Crystal record: MgCaGe2P4 (I-4)

MgCaGe2P4 was built from MgCdGe2P4 (I-4) by replacing Cd by Ca.

How was it computed?
The geometry is from r2SCAN (our DFT code, 500 eV cutoff) under symmetry constraints. Single-point runs followed with the hybrid HSE06 (our DFT code). Values from PBEsol (our DFT code) follow a separate relaxation.

Computing times, on virtual CPUs of a shared AMD EPYC server
Method | k-points | One run
r2SCAN (our DFT code) | 6×6×6 | 73 s on 1 CPU
PBEsol (our DFT code) | 6×6×6 | 45 s on 1 CPU
r2SCAN+SOC (our DFT code) | 6×6×6 | 1.8 min on 1 CPU
HSE06 (our DFT code) | 3×3×3 | 37 s on 1 CPU
HSE12s (VASP) | 3×3×3 | not given
One run is the wall time to compute the 8-atom cell from scratch, at fixed geometry with those k-points, plus any analysis of its bands, orbitals and charges, which differs between methods.

The cell's proportions changed by 35% as it relaxed. A machine-learned potential finds that this structure, once disturbed, distorts and gains at least 10 meV per atom. The formation energy's elemental references include orthorhombic P.

Where are the atoms?
The crystal is tetragonal (I-4). Its primitive cell in JSON:
{"lattice_angstrom": [[-3.1396, 3.1396, 4.6393], [3.1396, -3.1396, 4.6393], [3.1396, 3.1396, -4.6393]], "species": ["Mg", "P", "P", "P", "P", "Ge", "Ge", "Ca"], "fractional": [[0.0, 0.0, 0.0], [0.4178, 0.8805, 0.0661], [0.1195, 0.1856, 0.5373], [0.8144, 0.3517, 0.9339], [0.6483, 0.5822, 0.4627], [0.5, 0.5, 0.0], [0.75, 0.25, 0.5], [0.25, 0.75, 0.5]]}

What does the calculation predict?
Property | Method and value
Band gap (eV) | r2SCAN gives 1.33, HSE06 gives 1.63, PBEsol gives 0.58
Formation energy (eV/atom) | r2SCAN gives −0.464, PBEsol gives −0.368
Volume per atom (Å³) | r2SCAN gives 22.86, PBEsol gives 22.14
Mean static permittivity | r2SCAN gives 13.2

In r2SCAN the gap is direct; the valence edge is mainly P p; the conduction edge is mainly Mg s, Ge s and P s.

What is known of its stability?
At 0 K, r2SCAN finds no imaginary vibration at the zone centre, though PBEsol finds it unstable against strain.